Relaxed structures: Ga2AlAs3

Films of Ga2AlAs3 with (11-20) faces were cut to different thicknesses. Each has the bulk's composition, and bare surfaces. Indices refer to the conventional cell of the ordered crystal (P3m1). On the cubic axes of the simpler crystal in which Al and Ga aren't told apart, (11-20) is of the type {110}. The in-plane lattice was held at the bulk's, and all atoms relaxed.

The (11-20) surface of Ga2AlAs3 (P3m1), 4.0 Å film, relaxed in r2SCAN (VASP):
12
Lattice="9.8181 0 0 0 6.946 0 0 0 15.005" pbc="T T F"
As 8.874 1.334 6.271
As 2.33 3.655 6.274
As 5.606 5.958 6.262
Ga 6.666 0.978 7.217
Al 0.129 3.285 7.242
Ga 3.395 5.628 7.211
Ga 3.395 2.155 7.793
Ga 6.666 4.451 7.788
Al 0.129 6.758 7.763
As 2.33 0.182 8.731
As 5.606 2.485 8.743
As 8.874 4.807 8.734

The (11-20) surface of Ga2AlAs3 (P3m1), 6.0 Å film, relaxed in r2SCAN (VASP):
18
Lattice="9.8181 0 0 0 6.946 0 0 0 17.01" pbc="T T F"
As 9.007 1.145 6.282
As 2.465 3.455 6.267
As 5.742 5.774 6.269
Ga 6.663 0.991 6.874
Al 0.123 3.299 6.88
Ga 3.395 5.613 6.864
As 2.337 0.158 8.505
Al 9.675 0.214 8.505
Ga 3.117 2.516 8.505
As 5.6 2.487 8.505
Ga 6.402 4.838 8.505
As 8.894 4.801 8.505
Ga 6.663 0.991 10.136
Al 0.123 3.299 10.13
Ga 3.395 5.613 10.146
As 9.007 1.145 10.728
As 2.465 3.455 10.743
As 5.742 5.774 10.741

The (11-20) surface of Ga2AlAs3 (P3m1), 8.0 Å film, relaxed in r2SCAN (VASP):
24
Lattice="9.8181 0 0 0 6.946 0 0 0 19.0149" pbc="T T F"
As 9.005 1.148 6.254
As 2.472 3.455 6.255
As 5.745 5.769 6.254
Ga 6.697 0.939 6.966
Al 0.163 3.246 6.981
Ga 3.43 5.57 6.96
Al 9.722 0.133 8.374
Ga 3.184 2.434 8.388
Ga 6.46 4.751 8.39
As 2.367 0.11 8.549
As 5.643 2.428 8.556
As 8.929 4.748 8.558
As 8.929 1.275 10.457
As 2.367 3.583 10.465
As 5.643 5.901 10.459
Ga 6.46 1.278 10.625
Al 9.722 3.606 10.641
Ga 3.184 5.907 10.627
Ga 6.697 4.412 12.049
Al 0.163 6.719 12.034
Ga 3.43 2.097 12.055
As 5.745 2.296 12.761
As 9.005 4.621 12.761
As 2.472 6.928 12.76

The (11-20) surface of Ga2AlAs3 (P3m1), 10.0 Å film, relaxed in r2SCAN (VASP):
30
Lattice="9.8181 0 0 0 6.946 0 0 0 21.0199" pbc="T T F"
As 9.031 1.112 6.277
As 2.497 3.42 6.271
As 5.769 5.736 6.269
Ga 6.712 0.917 6.944
Ga 3.449 5.545 6.936
Al 0.18 3.223 6.954
Al 9.734 0.118 8.421
Ga 3.19 2.425 8.433
Ga 6.464 4.741 8.432
As 2.377 0.101 8.505
As 5.649 2.421 8.511
As 8.93 4.74 8.502
Ga 6.49 1.244 10.51
As 8.964 1.223 10.51
As 2.396 3.54 10.51
Al 9.743 3.566 10.51
Ga 3.213 5.871 10.51
As 5.679 5.857 10.51
As 2.377 0.101 12.515
As 5.649 2.421 12.509
As 8.93 4.74 12.518
Al 9.734 0.118 12.599
Ga 3.19 2.425 12.587
Ga 6.464 4.741 12.588
Ga 6.712 0.917 14.076
Al 0.18 3.223 14.066
Ga 3.449 5.545 14.084
As 9.031 1.112 14.743
As 2.497 3.42 14.749
As 5.769 5.736 14.751

The (11-20) surface of Ga2AlAs3 (P3m1), 10.0 Å film, relaxed in PBEsol (GPAW):
30
Lattice="9.8486 0 0 0 6.9682 0 0 0 21.0199" pbc="T T F"
As 2.508 3.42 6.249
As 5.792 5.747 6.247
As 9.071 1.108 6.257
Ga 3.463 5.552 6.948
Ga 6.745 0.908 6.959
Al 0.193 3.219 6.984
Al 9.759 0.129 8.416
Ga 3.193 2.439 8.426
Ga 6.477 4.765 8.425
As 2.376 0.107 8.503
As 5.662 2.435 8.509
As 8.953 4.766 8.501
As 8.994 1.234 10.51
Ga 6.51 1.251 10.51
As 2.397 3.553 10.51
Al 9.768 3.586 10.51
Ga 3.218 5.892 10.51
As 5.693 5.879 10.51
As 2.376 0.107 12.517
As 5.662 2.435 12.511
As 8.953 4.766 12.519
Al 9.759 0.129 12.604
Ga 3.193 2.439 12.594
Ga 6.477 4.765 12.595
Al 0.193 3.219 14.035
Ga 6.745 0.908 14.061
Ga 3.463 5.552 14.072
As 9.071 1.108 14.763
As 2.508 3.42 14.771
As 5.792 5.747 14.773
